Relaxed structures: Co2ZnGe

In Co2ZnGe, a fraction x of the Zn atoms was replaced by Li. Every composition used one cell of 16 atoms with 4 of these sites, and the atoms and the lattice relaxed.

Co2ZnGe (P4/mmm), relaxed in PBEsol:
{"group": "P4/mmm", "cell": {"a": 2.839, "c": 5.664}, "sites": [["Co", "2g", 0, 0, 0.2648], ["Ge", "1d", 0.5, 0.5, 0.5], ["Zn", "1c", 0.5, 0.5, 0]]}

Co8LiZn3Ge4 (I4/mmm), relaxed in PBEsol:
{"group": "I4/mmm", "cell": {"a": 5.671, "c": 11.265}, "sites": [["Co", "16m", 0.2457, 0.2457, 0.132], ["Ge", "4d", 0, 0.5, 0.25], ["Ge", "4e", 0, 0, 0.2576], ["Li", "2b", 0, 0, 0.5], ["Zn", "2a", 0, 0, 0], ["Zn", "4c", 0, 0.5, 0]]}

Co4LiZnGe2 (P4/mmm), relaxed in r2SCAN:
{"group": "P4/mmm", "cell": {"a": 4.013, "c": 5.585}, "sites": [["Co", "4i", 0, 0.5, 0.2629], ["Ge", "1b", 0, 0, 0.5], ["Ge", "1d", 0.5, 0.5, 0.5], ["Li", "1a", 0, 0, 0], ["Zn", "1c", 0.5, 0.5, 0]]}

Co4LiZnGe2 (P4/mmm), relaxed in PBEsol:
{"group": "P4/mmm", "cell": {"a": 4.005, "c": 5.568}, "sites": [["Co", "4i", 0, 0.5, 0.2616], ["Ge", "1b", 0, 0, 0.5], ["Ge", "1d", 0.5, 0.5, 0.5], ["Li", "1a", 0, 0, 0], ["Zn", "1c", 0.5, 0.5, 0]]}

Co2LiGe (P4/mmm), relaxed in r2SCAN:
{"group": "P4/mmm", "cell": {"a": 2.843, "c": 5.428}, "sites": [["Co", "2g", 0, 0, 0.2563], ["Ge", "1d", 0.5, 0.5, 0.5], ["Li", "1c", 0.5, 0.5, 0]]}

Co2LiGe (P4/mmm), relaxed in PBEsol:
{"group": "P4/mmm", "cell": {"a": 2.838, "c": 5.391}, "sites": [["Co", "2g", 0, 0, 0.254], ["Ge", "1d", 0.5, 0.5, 0.5], ["Li", "1c", 0.5, 0.5, 0]]}
